Relaxed structures: Mg2CdZn3O6

In Mg2CdZn3O6, a fraction x of the Zn atoms was replaced by Cu. Every composition used one cell of 12 atoms with 3 of these sites, and the atoms and the lattice relaxed.

Mg2CdZn3O6 (Cm), relaxed in PBE (VASP):
{"group": "Cm", "cell": {"a": 12.168, "b": 3.345, "c": 7.932, "beta": 104.53}, "sites": [["Cd", "2a", 0.2258, 0.5, 0.9472], ["Mg", "2a", 0.1032, 0, 0.2306], ["Mg", "2a", 0.2782, 0.5, 0.5504], ["O", "2a", 0.0132, 0.5, 0.1499], ["O", "2a", 0.064, 0.5, 0.7448], ["O", "2a", 0.184, 0, 0.4852], ["O", "2a", 0.2349, 0, 0.1277], ["O", "2a", 0.3593, 0.5, 0.8038], ["O", "2a", 0.4048, 0.5, 0.4267], ["Zn", "2a", 0.0549, 0, 0.6035], ["Zn", "2a", 0.3898, 0, 0.2824], ["Zn", "2a", 0.4486, 0, 0.8872]]}
